Relaxed structures: Ga2Al5As5Sb2

In Ga2Al5As5Sb2, every Sb atom was replaced by P or Bi. Each began in the structure of Ga2Al5As5Sb2, and the atoms and the lattice relaxed within its symmetry.

Ga2Al5As5Sb2 (R3m), relaxed in r2SCAN:
{"group": "R3m", "cell": {"a": 4.107, "c": 70.47}, "sites": [["Al", "3a", 0, 0, 0.142], ["Al", "3a", 0, 0, 0.4293], ["Al", "3a", 0, 0, 0.5674], ["Al", "3a", 0, 0, 0.7165], ["Al", "3a", 0, 0, 0.8547], ["As", "3a", 0, 0, 0.039], ["As", "3a", 0, 0, 0.177], ["As", "3a", 0, 0, 0.4643], ["As", "3a", 0, 0, 0.7515], ["As", "3a", 0, 0, 0.8897], ["Ga", "3a", 0, 0, 0.0041], ["Ga", "3a", 0, 0, 0.2861], ["Sb", "3a", 0, 0, 0.3234], ["Sb", "3a", 0, 0, 0.6052]]}

Ga2Al5As5P2 (R3m), relaxed in r2SCAN:
{"group": "R3m", "cell": {"a": 3.97, "c": 68.104}, "sites": [["Al", "3a", 0, 0, 0.1432], ["Al", "3a", 0, 0, 0.4282], ["Al", "3a", 0, 0, 0.5733], ["Al", "3a", 0, 0, 0.7131], ["Al", "3a", 0, 0, 0.8583], ["As", "3a", 0, 0, 0.0342], ["As", "3a", 0, 0, 0.1793], ["As", "3a", 0, 0, 0.4642], ["As", "3a", 0, 0, 0.7492], ["As", "3a", 0, 0, 0.8944], ["Ga", "3a", 0, 0, 0.2858], ["Ga", "3a", 0, 0, 0.9981], ["P", "3a", 0, 0, 0.3205], ["P", "3a", 0, 0, 0.6081]]}

Ga2Al5As5P2 (R3m), relaxed in PBEsol:
{"group": "R3m", "cell": {"a": 3.965, "c": 68.05}, "sites": [["Al", "3a", 0, 0, 0.1433], ["Al", "3a", 0, 0, 0.4281], ["Al", "3a", 0, 0, 0.5735], ["Al", "3a", 0, 0, 0.713], ["Al", "3a", 0, 0, 0.8584], ["As", "3a", 0, 0, 0.034], ["As", "3a", 0, 0, 0.1793], ["As", "3a", 0, 0, 0.4642], ["As", "3a", 0, 0, 0.7491], ["As", "3a", 0, 0, 0.8945], ["Ga", "3a", 0, 0, 0.2858], ["Ga", "3a", 0, 0, 0.998], ["P", "3a", 0, 0, 0.3205], ["P", "3a", 0, 0, 0.6083]]}

Ga2Al5As5Bi2 (R3m), relaxed in PBEsol:
{"group": "R3m", "cell": {"a": 4.133, "c": 71.316}, "sites": [["Al", "3a", 0, 0, 0.1466], ["Al", "3a", 0, 0, 0.2821], ["Al", "3a", 0, 0, 0.4347], ["Al", "3a", 0, 0, 0.5702], ["Al", "3a", 0, 0, 0.8584], ["As", "3a", 0, 0, 0.1119], ["As", "3a", 0, 0, 0.2475], ["As", "3a", 0, 0, 0.5356], ["As", "3a", 0, 0, 0.8238], ["As", "3a", 0, 0, 0.9594], ["Bi", "3a", 0, 0, 0.3962], ["Bi", "3a", 0, 0, 0.6761], ["Ga", "3a", 0, 0, 0.7139], ["Ga", "3a", 0, 0, 0.9937]]}
